Computed properties of GaBNAs (Pmc21)

This crystal was derived from GaBNP (Pmc21; itself made from BN by substitution) by replacing P by As.

How was it computed?
We optimised the atoms and lattice with plane-wave r2SCAN in our DFT code, keeping the symmetry. For comparison we relaxed it with the hybrid HSE06 (our DFT code), PBEsol (our DFT code) and the machine-learned potential PET-OMat-S.

Computing times, on virtual CPUs of a shared AMD EPYC server
Method | k-points | One run
r2SCAN (our DFT code) | 12×7×8 | 98 s on 1 CPU
r2SCAN (VASP) | 12×7×8 | not given
PBEsol (our DFT code) | 12×7×8 | 90 s on 1 CPU
r2SCAN+SOC (our DFT code) | 12×7×8 | 2.2 min on 2 CPUs
HSE06 (our DFT code) | 11×7×8 | 98 s on 8 CPUs
HSE12 (our DFT code) | 11×7×8 | 2 min on 8 CPUs
PET-OMat-S | n/a | under 1 s on 1 CPU
One run is the wall time to compute the 8-atom cell from scratch, at fixed geometry with those k-points, plus any analysis of its bands, orbitals and charges, which differs between methods.

The density of states is a broadened average over interpolated bands, and can be 20% or more from the value at the Fermi level itself.

Where are the atoms?
{"space_group": "Pmc21 (No. 26)", "abc_angstrom": [3.339, 5.849, 5.204], "angles": [90, 90, 90], "sites": [["B", "2a", 0, 0.6129, 0.0331], ["N", "2a", 0, 0.6054, 0.3533], ["As", "2b", 0.5, 0.1953, 0.4083], ["Ga", "2b", 0.5, 0.2248, 0.9553]]}

What does the calculation predict?
Property | r2SCAN | HSE06 | PBEsol | PET-OMat-S
Band gap (eV) | 0.09 | 0.56 | 0.00 | n/a
Formation energy (eV/atom) | −0.218 | −0.180 | −0.203 | −0.170
Volume per atom (Å³) | 12.70 | 12.64 | 12.64 | 13.01
Bulk modulus (GPa) | n/a | n/a | 141 | 129
Density of states at E_F (states/eV per atom) | n/a | n/a | 0.06 | n/a
Shear modulus (GPa) | n/a | n/a | 69 | 73
Debye temperature from elasticity (K) | n/a | n/a | 503 | 516
Highest phonon at Γ (cm⁻¹) | n/a | n/a | 847 | 817

The r2SCAN gap is so narrow that the bands may be crossed or inverted. The hybrid HSE12 in our DFT code disagrees on the band gap, giving 0.87 eV.

What is known of its stability?
At 0 K, PBEsol finds no imaginary vibration at the zone centre.